Relaxed structures: La3Rh4Ge4

In La3Rh4Ge4, every Ge atom was replaced by Si, Ga or Sn. Each began in the structure of La3Rh4Ge4, and the atoms and the lattice relaxed within its symmetry.

La3Rh4Ge4 (Immm), relaxed in r2SCAN (VASP):
{"group": "Immm", "cell": {"a": 4.192, "b": 4.245, "c": 25.347}, "sites": [["Ge", "4i", 0, 0, 0.4506], ["Ge", "4j", 0, 0.5, 0.301], ["La", "2a", 0, 0, 0], ["La", "4j", 0, 0.5, 0.1442], ["Rh", "4i", 0, 0, 0.2498], ["Rh", "4j", 0, 0.5, 0.3992]]}

La3Rh4Ge4 (Immm), relaxed in PBEsol (Quantum ESPRESSO):
{"group": "Immm", "cell": {"a": 4.132, "b": 4.22, "c": 25.168}, "sites": [["Ge", "4i", 0, 0, 0.4506], ["Ge", "4j", 0, 0.5, 0.3018], ["La", "2a", 0, 0, 0], ["La", "4j", 0, 0.5, 0.1445], ["Rh", "4i", 0, 0, 0.2501], ["Rh", "4j", 0, 0.5, 0.4]]}

La3Rh4Ge4 (Immm), relaxed in BEEF-vdW (VASP):
{"group": "Immm", "cell": {"a": 4.2, "b": 4.304, "c": 25.602}, "sites": [["Ge", "4i", 0, 0, 0.4507], ["Ge", "4j", 0, 0.5, 0.3016], ["La", "2a", 0, 0, 0], ["La", "4j", 0, 0.5, 0.1449], ["Rh", "4i", 0, 0, 0.2502], ["Rh", "4j", 0, 0.5, 0.3997]]}

La3Rh4Si4 (Immm), relaxed in PBEsol (Quantum ESPRESSO):
{"group": "Immm", "cell": {"a": 4.123, "b": 4.139, "c": 24.58}, "sites": [["La", "2a", 0, 0, 0], ["La", "4j", 0, 0.5, 0.3557], ["Rh", "4i", 0, 0, 0.2495], ["Rh", "4j", 0, 0.5, 0.1004], ["Si", "4i", 0, 0, 0.4515], ["Si", "4j", 0, 0.5, 0.1998]]}

La3Rh4Si4 (Immm), relaxed in BEEF-vdW (VASP):
{"group": "Immm", "cell": {"a": 4.193, "b": 4.194, "c": 24.885}, "sites": [["La", "2a", 0, 0, 0], ["La", "4j", 0, 0.5, 0.3558], ["Rh", "4i", 0, 0, 0.2495], ["Rh", "4j", 0, 0.5, 0.1006], ["Si", "4i", 0, 0, 0.452], ["Si", "4j", 0, 0.5, 0.1999]]}

La3Rh4Ga4 (Immm), relaxed in PBEsol (Quantum ESPRESSO):
{"group": "Immm", "cell": {"a": 4.153, "b": 4.361, "c": 24.607}, "sites": [["Ga", "4i", 0, 0, 0.4484], ["Ga", "4j", 0, 0.5, 0.301], ["La", "2a", 0, 0, 0], ["La", "4j", 0, 0.5, 0.151], ["Rh", "4i", 0, 0, 0.2515], ["Rh", "4j", 0, 0.5, 0.4024]]}

La3Rh4Ga4 (Immm), relaxed in BEEF-vdW (VASP):
{"group": "Immm", "cell": {"a": 4.239, "b": 4.459, "c": 25.037}, "sites": [["Ga", "4i", 0, 0, 0.4484], ["Ga", "4j", 0, 0.5, 0.3005], ["La", "2a", 0, 0, 0], ["La", "4j", 0, 0.5, 0.151], ["Rh", "4i", 0, 0, 0.2516], ["Rh", "4j", 0, 0.5, 0.402]]}

La3Rh4Sn4 (Immm), unstable to distortion according to a learned potential, relaxed in PBEsol (Quantum ESPRESSO):
{"group": "Immm", "cell": {"a": 4.2, "b": 4.482, "c": 26.948}, "sites": [["La", "2a", 0, 0, 0], ["La", "4j", 0, 0.5, 0.1464], ["Rh", "4i", 0, 0, 0.2524], ["Rh", "4j", 0, 0.5, 0.3994], ["Sn", "4i", 0, 0, 0.448], ["Sn", "4j", 0, 0.5, 0.303]]}

La3Rh4Sn4 (Immm), unstable to distortion according to a learned potential, relaxed in BEEF-vdW (VASP):
{"group": "Immm", "cell": {"a": 4.221, "b": 4.662, "c": 27.227}, "sites": [["La", "2a", 0, 0, 0], ["La", "4j", 0, 0.5, 0.1479], ["Rh", "4i", 0, 0, 0.2538], ["Rh", "4j", 0, 0.5, 0.401], ["Sn", "4i", 0, 0, 0.4472], ["Sn", "4j", 0, 0.5, 0.3035]]}

La3Rh4Sn4 (Immm), held on the lattice of La3Rh4Ge4, relaxed in r2SCAN (VASP):
{"group": "Immm", "cell": {"a": 4.192, "b": 4.246, "c": 25.346}, "sites": [["La", "2a", 0, 0, 0], ["La", "4j", 0, 0.5, 0.146], ["Rh", "4i", 0, 0, 0.2503], ["Rh", "4j", 0, 0.5, 0.4002], ["Sn", "4i", 0, 0, 0.4488], ["Sn", "4j", 0, 0.5, 0.3035]]}

La3Rh4Sn4 (Immm), held on the lattice of La3Rh4Ge4, relaxed in PBEsol (Quantum ESPRESSO):
{"group": "Immm", "cell": {"a": 4.132, "b": 4.22, "c": 25.168}, "sites": [["La", "2a", 0, 0, 0], ["La", "4j", 0, 0.5, 0.1461], ["Rh", "4i", 0, 0, 0.2507], ["Rh", "4j", 0, 0.5, 0.4008], ["Sn", "4i", 0, 0, 0.449], ["Sn", "4j", 0, 0.5, 0.3042]]}

La3Rh4Sn4 (Immm), held on the lattice of La3Rh4Ge4, relaxed in BEEF-vdW (VASP):
{"group": "Immm", "cell": {"a": 4.2, "b": 4.304, "c": 25.602}, "sites": [["La", "2a", 0, 0, 0], ["La", "4j", 0, 0.5, 0.1463], ["Rh", "4i", 0, 0, 0.2509], ["Rh", "4j", 0, 0.5, 0.4006], ["Sn", "4i", 0, 0, 0.4489], ["Sn", "4j", 0, 0.5, 0.3039]]}
